Relaxed structures from a DFT study of B on S's site in CdS (P63mc)

They can include metastable forms and reference structures, such as a clean host or a free molecule. Learned potentials proposed many of the starting structures, and made any amorphous part.

A periodic cell (BCd24S23, charge -2, net moment 1 μB), relaxed in HSE06:
48
Lattice="8.2872 0 -6.7361 -4.1436 7.1769 -6.7361 4.1436 7.1769 6.7361" pbc="T T T"
Cd 5.84 8.326 -10.294
Cd 2.442 8.551 -9.969
S 4.147 4.756 -7.593
S 6.205 8.36 -7.627
S 2.046 8.363 -7.431
Cd 6.223 5.994 -6.756
Cd 8.252 9.549 -6.779
Cd 4.169 9.598 -6.769
Cd 4.241 2.362 -6.706
Cd 2.084 5.948 -6.74
Cd -0.054 9.545 -6.681
Cd 8.466 2.476 -6.405
S -2.04 5.883 -4.251
S 4.235 2.349 -4.176
B 8.281 2.425 -4.201
S 2.101 5.966 -4.199
S 6.149 6.067 -4.218
S -0.092 9.511 -4.151
S 4.133 9.599 -4.198
S 8.308 9.567 -4.223
S 6.207 13.227 -4.164
Cd 8.113 4.53 -3.549
Cd 4.17 4.737 -3.379
Cd 0.032 4.753 -3.391
Cd 2.033 8.389 -3.418
Cd 6.22 8.421 -3.362
Cd 4.155 12.004 -3.401
Cd 8.264 11.975 -3.418
S 2.084 1.181 -0.914
S -0.003 4.799 -0.885
S 8.304 4.817 -0.864
S 2.074 8.373 -0.86
S 4.123 4.773 -0.821
S 6.258 8.375 -0.814
S 10.477 8.428 -0.819
S 4.142 11.948 -0.85
S -0.032 11.961 -0.842
Cd 6.23 5.943 -0.019
Cd 2.035 5.979 0.021
Cd 10.336 6.045 0.021
Cd 4.152 9.551 -0.028
Cd 2.051 13.17 -0.043
S 6.164 5.944 2.528
S 1.989 5.993 2.547
S 4.173 9.536 2.499
Cd 4.042 4.749 3.335
Cd 6.283 8.364 3.307
Cd 2.097 8.359 3.403

A periodic cell (BCd24S23, charge -3), relaxed in HSE06:
48
Lattice="8.2872 0 -6.7361 -4.1436 7.1769 -6.7361 4.1436 7.1769 6.7361" pbc="T T T"
Cd 5.913 8.569 -10.153
Cd 4.172 4.868 -10.132
S 4.152 4.77 -7.572
S 6.235 8.327 -7.506
S 2.003 8.354 -7.524
Cd 2.075 5.981 -6.758
Cd 4.121 9.554 -6.829
Cd 8.268 9.57 -6.754
Cd 6.261 5.942 -6.685
Cd -2.103 6.042 -6.732
Cd -0.071 9.515 -6.687
Cd 8.278 2.428 -6.353
S 4.114 2.354 -4.22
B 8.276 2.377 -4.183
S -2.027 6.003 -4.217
S 2.138 5.955 -4.211
S 6.261 5.994 -4.158
S 0.026 9.54 -4.157
S 4.155 9.563 -4.231
S 8.302 9.626 -4.208
S 6.181 13.146 -4.157
Cd 6.506 1.36 -3.461
Cd 8.365 4.429 -3.458
Cd 4.226 4.726 -3.394
Cd 0.011 4.808 -3.421
Cd 2.092 8.362 -3.406
Cd 6.237 8.373 -3.415
Cd 4.133 11.949 -3.395
S 2.025 1.208 -0.896
S -0.009 4.765 -0.917
S 6.21 8.366 -0.853
S 10.367 8.376 -0.891
S 4.123 4.757 -0.832
S 8.297 4.813 -0.791
S 2.069 8.358 -0.849
S -0.017 11.971 -0.84
S 4.115 11.96 -0.839
Cd 2.019 5.935 -0.009
Cd 6.212 5.949 -0.019
Cd 10.339 6.029 0.046
Cd 8.326 9.534 -0.001
Cd 4.138 9.56 -0.032
S 2.074 6.035 2.51
S 6.185 5.962 2.528
S 4.149 9.581 2.485
Cd 4.085 4.761 3.332
Cd 2.079 8.39 3.35
Cd 6.216 8.37 3.346

A periodic cell (BCd24S23, charge +3), relaxed in DD-RSH-CAM:
48
Lattice="8.2872 0 -6.7361 -4.1436 7.1769 -6.7361 4.1436 7.1769 6.7361" pbc="T T T"
Cd 1.522 8.061 -9.852
S 4.032 4.781 -7.541
S 6.057 8.366 -7.525
S 1.874 8.385 -7.429
Cd 3.989 9.632 -6.791
Cd 1.968 5.941 -6.695
Cd 6.061 5.97 -6.685
Cd 8.121 9.579 -6.726
S -1.019 10.187 -4.36
S 4.145 9.576 -4.265
S 4.1 2.402 -4.236
S 1.95 5.948 -4.169
S -2.131 5.978 -4.204
S 6.125 5.973 -4.185
S 8.21 9.558 -4.212
S 6.272 13.153 -4.237
Cd 8.072 4.634 -3.468
Cd 4.068 4.765 -3.424
Cd 10.181 8.322 -3.357
Cd -0.104 4.746 -3.337
Cd 6.186 8.359 -3.334
Cd 4.276 11.891 -3.315
Cd 8.272 11.921 -3.311
Cd -1.948 8.18 -3.199
Cd 2.468 8.152 -3.232
Cd 0.443 12.095 -3.185
S 1.98 1.147 -0.884
S 8.155 4.786 -0.915
S 4.086 4.86 -0.916
S -0.118 4.819 -0.788
S 10.201 8.317 -0.84
S 1.934 8.447 -0.849
S 6.062 8.4 -0.818
S 4.063 11.941 -0.812
S -0.07 11.964 -0.79
Cd -0.123 2.369 -0.582
Cd 3.931 2.521 -0.157
Cd 2.001 6.026 -0.228
Cd 10.218 5.919 -0.044
Cd 6.149 6.012 -0.039
Cd 8.147 9.56 -0.041
Cd 2.015 13.134 0.011
Cd 4.028 9.581 0.081
S 2.536 6.004 2.334
B 1.84 4.315 2.525
S 6.462 6.016 2.475
S 4.013 9.519 2.619
Cd 6.152 8.387 3.287

A periodic cell (BCd24S23, charge +2, net moment 1 μB), relaxed in DD-RSH-CAM:
48
Lattice="8.2872 0 -6.7361 -4.1436 7.1769 -6.7361 4.1436 7.1769 6.7361" pbc="T T T"
Cd 5.299 8.472 -10.082
S 4.02 4.756 -7.575
S 5.996 8.343 -7.608
S 1.949 8.428 -7.494
Cd 1.983 6.017 -6.769
Cd 8.054 9.524 -6.832
Cd 6.049 5.983 -6.719
Cd -2.15 5.936 -6.6
Cd 4.025 9.594 -6.622
S 8.199 9.558 -4.283
S -1.029 10.074 -4.325
S 4.201 2.352 -4.174
S 6.27 5.855 -4.199
S 1.985 5.972 -4.206
S 6.231 13.259 -4.205
S -2.194 6.131 -4.106
S 4.202 9.611 -4.119
Cd 7.945 4.03 -3.458
Cd 4.105 4.764 -3.486
Cd 6.416 1.332 -3.372
Cd 8.227 11.935 -3.386
Cd -0.133 4.858 -3.341
Cd 6.256 8.259 -3.328
Cd 10.217 8.507 -3.323
Cd 4.254 12.021 -3.256
Cd 2.462 8.158 -3.205
Cd 0.356 12.102 -3.187
S 8.232 4.702 -0.951
S 1.98 1.111 -0.863
S 4.084 4.841 -0.936
S -0.111 4.792 -0.784
S 10.208 8.322 -0.828
S 1.957 8.434 -0.805
S 6.111 8.357 -0.802
S -0.066 11.954 -0.778
S 4.048 11.954 -0.751
Cd -0.103 2.349 -0.459
Cd 3.981 2.465 -0.226
Cd 2.007 6.005 -0.227
Cd 6.212 5.934 -0.119
Cd 10.222 5.913 0.004
Cd 8.159 9.575 0.041
Cd 4.076 9.57 0.08
S 2.309 5.991 2.398
S 6.373 5.977 2.437
B 1.947 4.243 2.503
S 4.083 9.571 2.63
Cd 6.235 8.357 3.313

A periodic cell (BCd24S23, charge +1), relaxed in DD-RSH-CAM:
48
Lattice="8.2872 0 -6.7361 -4.1436 7.1769 -6.7361 4.1436 7.1769 6.7361" pbc="T T T"
Cd 5.379 8.459 -10.297
S 1.938 8.393 -7.659
S 6 8.351 -7.748
S 4.022 4.719 -7.596
Cd 1.985 6 -6.82
Cd 6.087 5.979 -6.835
Cd 4.001 9.548 -6.751
Cd 8.043 9.506 -6.835
Cd -2.105 5.948 -6.6
Cd 8.122 2.216 -6.191
S -1.144 10.259 -4.394
S 6.104 5.987 -4.278
S 8.252 9.496 -4.278
S 4.185 2.294 -4.158
S 1.939 5.92 -4.242
S 4.138 9.595 -4.22
S 6.255 13.148 -4.242
S -2.096 6.041 -4.087
Cd 6.507 1.285 -3.584
Cd 4.068 4.713 -3.518
Cd 8.084 4.662 -3.496
Cd 6.212 8.348 -3.353
Cd 8.278 11.894 -3.418
Cd 2.035 1.178 -3.295
Cd 10.296 8.445 -3.257
Cd 4.267 11.979 -3.3
Cd -0.098 4.729 -3.206
Cd 2.477 8.088 -3.242
Cd 0.401 12.02 -3.152
S 4.054 4.831 -0.976
S 8.132 4.738 -0.909
S 1.933 8.388 -0.858
S 10.267 8.348 -0.753
S 6.084 8.357 -0.831
S 4.047 11.922 -0.799
S 1.861 1.154 -0.736
S -0.059 11.943 -0.742
S -0.117 4.607 -0.646
Cd 3.957 2.432 -0.294
Cd 1.939 5.951 -0.2
Cd 10.185 5.916 -0.039
Cd 6.113 5.957 -0.033
Cd 8.157 9.524 0.042
Cd 4.035 9.544 0.064
S 2.661 6.185 2.312
B 1.895 4.526 2.513
S 6.399 5.996 2.498
S 4.108 9.55 2.585

A periodic cell (BCd24S23, net moment 3 μB), relaxed in DD-RSH-CAM:
48
Lattice="8.2872 0 -6.7361 -4.1436 7.1769 -6.7361 4.1436 7.1769 6.7361" pbc="T T T"
Cd 6.111 8.443 -10.157
S 4.131 4.769 -7.58
S 2.086 8.376 -7.601
S 6.194 8.375 -7.603
Cd 2.068 5.982 -6.756
Cd 6.202 5.978 -6.766
Cd 8.272 9.56 -6.758
Cd 4.141 9.562 -6.707
Cd 8.283 2.384 -6.599
S 4.176 2.386 -4.187
B 8.289 2.39 -4.203
S -2.076 6.009 -4.187
S 2.064 5.983 -4.211
S 6.24 5.958 -4.222
S -0.029 9.572 -4.218
S 4.146 9.573 -4.176
S 8.294 9.562 -4.214
S 6.229 13.192 -4.218
Cd 2.083 1.204 -3.353
Cd 6.337 1.261 -3.422
Cd 8.293 4.659 -3.426
Cd -0.006 4.78 -3.361
Cd 4.147 4.795 -3.39
Cd 2.049 8.377 -3.377
Cd 6.232 8.353 -3.374
Cd 4.161 11.984 -3.371
Cd 8.284 11.96 -3.389
S 8.284 4.758 -0.869
S 2.049 1.2 -0.808
S -0.007 4.751 -0.812
S 4.136 4.784 -0.846
S 2.062 8.363 -0.838
S 6.218 8.361 -0.836
S 10.375 8.379 -0.814
S 0 11.957 -0.843
S 4.136 11.956 -0.832
Cd 4.15 2.385 -0.028
Cd 2.062 5.971 -0.002
Cd 6.218 5.962 -0.02
Cd 10.347 5.969 -0.028
Cd 4.142 9.556 -0.014
Cd 8.286 9.557 0.009
Cd 2.068 13.152 0.008
S 2.058 5.962 2.541
S 6.227 5.99 2.525
S 4.151 9.566 2.529
Cd 4.155 4.789 3.35
Cd 2.079 8.368 3.375

A periodic cell (BCd24S23, charge -1, net moment 2 μB), relaxed in DD-RSH-CAM:
48
Lattice="8.2872 0 -6.7361 -4.1436 7.1769 -6.7361 4.1436 7.1769 6.7361" pbc="T T T"
S 6.203 8.352 -7.721
S 4.148 4.776 -7.592
S 2.1 8.375 -7.545
Cd 2.08 5.975 -6.754
Cd 6.238 5.992 -6.779
Cd 8.237 9.533 -6.793
Cd 4.198 2.384 -6.744
Cd 0.024 9.565 -6.746
Cd 4.198 9.562 -6.747
Cd 8.429 2.255 -6.48
S 4.134 2.422 -4.208
B 8.305 2.439 -4.186
S -2.031 5.929 -4.217
S 2.041 5.986 -4.207
S 6.185 6.04 -4.229
S 0.01 9.569 -4.21
S 4.157 9.604 -4.193
S 8.296 9.587 -4.233
S 6.236 13.31 -4.165
Cd -2.241 8.426 -3.67
Cd 6.366 1.476 -3.361
Cd 4.135 4.822 -3.397
Cd 10.346 8.327 -3.369
Cd 2.076 8.385 -3.376
Cd 6.233 8.403 -3.361
Cd 4.185 12.025 -3.408
Cd 8.272 11.997 -3.409
Cd 8.085 4.533 -3.344
Cd 0.011 4.737 -3.312
S 2.142 1.138 -0.882
S 4.165 11.931 -0.861
S -0.004 4.672 -0.782
S 4.118 4.792 -0.842
S 8.29 4.806 -0.778
S 2.063 8.338 -0.827
S 6.24 8.371 -0.82
S 10.437 8.403 -0.826
S -0.017 11.954 -0.829
Cd 2.021 5.94 0.049
Cd 6.197 5.965 0.006
Cd 10.358 6.022 0.026
Cd 4.142 9.546 -0.014
Cd 2.089 13.111 -0.016
S 6.181 5.959 2.544
S 4.136 9.537 2.521
S 1.941 5.921 2.586
Cd 6.229 8.363 3.334
Cd 4.065 4.784 3.355

A periodic cell (BCd24S23, charge -2, net moment 1 μB), relaxed in DD-RSH-CAM:
48
Lattice="8.2872 0 -6.7361 -4.1436 7.1769 -6.7361 4.1436 7.1769 6.7361" pbc="T T T"
Cd 5.846 8.322 -10.291
Cd 2.435 8.547 -9.965
S 4.147 4.754 -7.594
S 6.207 8.359 -7.627
S 2.044 8.363 -7.424
Cd 6.222 5.992 -6.756
Cd 8.253 9.549 -6.781
Cd 4.17 9.598 -6.772
Cd 4.243 2.362 -6.706
Cd 2.084 5.946 -6.74
Cd -0.057 9.546 -6.679
Cd 8.467 2.477 -6.413
S -2.038 5.879 -4.252
S 4.236 2.346 -4.175
B 8.28 2.425 -4.2
S 2.103 5.964 -4.199
S 6.146 6.071 -4.218
S 4.134 9.6 -4.199
S 8.308 9.568 -4.224
S 6.205 13.227 -4.163
S -0.093 9.509 -4.148
Cd 8.112 4.539 -3.545
Cd 4.171 4.736 -3.378
Cd 0.033 4.751 -3.393
Cd 2.034 8.387 -3.419
Cd 6.22 8.423 -3.36
Cd 4.153 12.004 -3.401
Cd 8.264 11.975 -3.419
S 2.084 1.18 -0.917
S -0.003 4.8 -0.887
S 8.305 4.82 -0.863
S 2.074 8.372 -0.861
S 4.122 4.774 -0.82
S 6.259 8.376 -0.813
S 10.481 8.431 -0.819
S 4.141 11.948 -0.849
S -0.032 11.961 -0.842
Cd 6.229 5.944 -0.02
Cd 2.034 5.979 0.021
Cd 10.339 6.048 0.021
Cd 4.152 9.55 -0.03
Cd 2.051 13.17 -0.044
S 6.161 5.942 2.527
S 1.987 5.995 2.549
S 4.173 9.535 2.497
Cd 4.04 4.749 3.336
Cd 6.282 8.363 3.304
Cd 2.098 8.361 3.402

A periodic cell (BCd24S23, charge -3), relaxed in DD-RSH-CAM:
48
Lattice="8.2872 0 -6.7361 -4.1436 7.1769 -6.7361 4.1436 7.1769 6.7361" pbc="T T T"
Cd 4.173 4.871 -10.131
Cd 5.92 8.564 -10.148
S 4.152 4.769 -7.571
S 6.238 8.324 -7.502
S 1.998 8.354 -7.522
Cd 2.075 5.979 -6.759
Cd 4.121 9.555 -6.836
Cd 8.27 9.571 -6.755
Cd 6.262 5.938 -6.684
Cd -2.104 6.044 -6.732
Cd -0.075 9.517 -6.686
Cd 8.276 2.428 -6.36
S 4.113 2.351 -4.22
B 8.276 2.376 -4.182
S -2.024 6.004 -4.216
S 2.142 5.952 -4.211
S 6.264 5.996 -4.155
S 0.028 9.538 -4.155
S 4.155 9.563 -4.236
S 8.302 9.63 -4.208
S 6.178 13.146 -4.155
Cd 6.498 1.357 -3.457
Cd 8.365 4.435 -3.454
Cd 4.229 4.723 -3.393
Cd 0.014 4.807 -3.423
Cd 2.094 8.359 -3.406
Cd 6.238 8.375 -3.415
Cd 4.13 11.949 -3.395
S 2.022 1.209 -0.898
S -0.009 4.763 -0.919
S 6.211 8.368 -0.853
S 10.369 8.377 -0.893
S 4.123 4.758 -0.831
S 8.299 4.817 -0.789
S 2.07 8.357 -0.849
S -0.016 11.971 -0.84
S 4.113 11.96 -0.838
Cd 2.018 5.934 -0.009
Cd 6.212 5.951 -0.019
Cd 10.342 6.031 0.047
Cd 8.328 9.534 -0.001
Cd 4.138 9.56 -0.033
S 2.072 6.038 2.51
S 6.182 5.96 2.527
S 4.149 9.582 2.483
Cd 4.082 4.761 3.333
Cd 2.079 8.393 3.348
Cd 6.213 8.369 3.344
